Relaxed structures: AlB4N4P

In AlB4N4P, every Al atom was replaced by Ga or In. Each began in the structure of AlB4N4P, and the atoms and the lattice relaxed within its symmetry.

AlB4N4P (R3m), relaxed in BEEF-vdW (VASP):
{"group": "R3m", "cell": {"a": 2.829, "c": 34.815}, "sites": [["Al", "3a", 0, 0, 0.1969], ["B", "3a", 0, 0, 0.0089], ["B", "3a", 0, 0, 0.4015], ["B", "3a", 0, 0, 0.5959], ["B", "3a", 0, 0, 0.7942], ["N", "3a", 0, 0, 0.1423], ["N", "3a", 0, 0, 0.357], ["N", "3a", 0, 0, 0.5511], ["N", "3a", 0, 0, 0.7496], ["P", "3a", 0, 0, 0.9526]]}

GaB4N4P (R3m), relaxed in r2SCAN (our DFT code):
{"group": "R3m", "cell": {"a": 2.832, "c": 35.014}, "sites": [["B", "3a", 0, 0, 0.2069], ["B", "3a", 0, 0, 0.403], ["B", "3a", 0, 0, 0.599], ["B", "3a", 0, 0, 0.9908], ["Ga", "3a", 0, 0, 0.8038], ["N", "3a", 0, 0, 0.2509], ["N", "3a", 0, 0, 0.4469], ["N", "3a", 0, 0, 0.6428], ["N", "3a", 0, 0, 0.8592], ["P", "3a", 0, 0, 0.0467]]}

GaB4N4P (R3m), relaxed in PBEsol (our DFT code):
{"group": "R3m", "cell": {"a": 2.814, "c": 35.09}, "sites": [["B", "3a", 0, 0, 0.0097], ["B", "3a", 0, 0, 0.4012], ["B", "3a", 0, 0, 0.5966], ["B", "3a", 0, 0, 0.793], ["Ga", "3a", 0, 0, 0.1957], ["N", "3a", 0, 0, 0.1404], ["N", "3a", 0, 0, 0.3573], ["N", "3a", 0, 0, 0.5532], ["N", "3a", 0, 0, 0.749], ["P", "3a", 0, 0, 0.9538]]}

GaB4N4P (R3m), relaxed in HSE06 (our DFT code):
{"group": "R3m", "cell": {"a": 2.821, "c": 34.936}, "sites": [["B", "3a", 0, 0, 0.207], ["B", "3a", 0, 0, 0.403], ["B", "3a", 0, 0, 0.5989], ["B", "3a", 0, 0, 0.9906], ["Ga", "3a", 0, 0, 0.8038], ["N", "3a", 0, 0, 0.251], ["N", "3a", 0, 0, 0.4469], ["N", "3a", 0, 0, 0.6428], ["N", "3a", 0, 0, 0.8594], ["P", "3a", 0, 0, 0.0466]]}

InB4N4P (R3m), unstable to distortion according to a learned potential, relaxed in r2SCAN (our DFT code):
{"group": "R3m", "cell": {"a": 2.701, "c": 41.391}, "sites": [["B", "3a", 0, 0, 0.0147], ["B", "3a", 0, 0, 0.3984], ["B", "3a", 0, 0, 0.6061], ["B", "3a", 0, 0, 0.7823], ["In", "3a", 0, 0, 0.1821], ["N", "3a", 0, 0, 0.1262], ["N", "3a", 0, 0, 0.3591], ["N", "3a", 0, 0, 0.5733], ["N", "3a", 0, 0, 0.7428], ["P", "3a", 0, 0, 0.9651]]}

InB4N4P (R3m), unstable to distortion according to a learned potential, relaxed in PBEsol (our DFT code):
{"group": "R3m", "cell": {"a": 2.693, "c": 40.922}, "sites": [["B", "3a", 0, 0, 0.2168], ["B", "3a", 0, 0, 0.3954], ["B", "3a", 0, 0, 0.6013], ["B", "3a", 0, 0, 0.9854], ["In", "3a", 0, 0, 0.8161], ["N", "3a", 0, 0, 0.2569], ["N", "3a", 0, 0, 0.4286], ["N", "3a", 0, 0, 0.641], ["N", "3a", 0, 0, 0.8731], ["P", "3a", 0, 0, 0.0355]]}

InB4N4P (R3m), unstable to distortion according to a learned potential, relaxed in BEEF-vdW (VASP):
{"group": "R3m", "cell": {"a": 2.72, "c": 41.646}, "sites": [["B", "3a", 0, 0, 0.0145], ["B", "3a", 0, 0, 0.3981], ["B", "3a", 0, 0, 0.6068], ["B", "3a", 0, 0, 0.782], ["In", "3a", 0, 0, 0.182], ["N", "3a", 0, 0, 0.1258], ["N", "3a", 0, 0, 0.359], ["N", "3a", 0, 0, 0.5739], ["N", "3a", 0, 0, 0.7426], ["P", "3a", 0, 0, 0.9654]]}

InB4N4P (R3m), unstable to distortion according to a learned potential, relaxed in HSE06 (our DFT code):
{"group": "R3m", "cell": {"a": 2.693, "c": 40.985}, "sites": [["B", "3a", 0, 0, 0.2173], ["B", "3a", 0, 0, 0.3947], ["B", "3a", 0, 0, 0.6015], ["B", "3a", 0, 0, 0.9853], ["In", "3a", 0, 0, 0.8171], ["N", "3a", 0, 0, 0.257], ["N", "3a", 0, 0, 0.4276], ["N", "3a", 0, 0, 0.641], ["N", "3a", 0, 0, 0.8733], ["P", "3a", 0, 0, 0.0353]]}
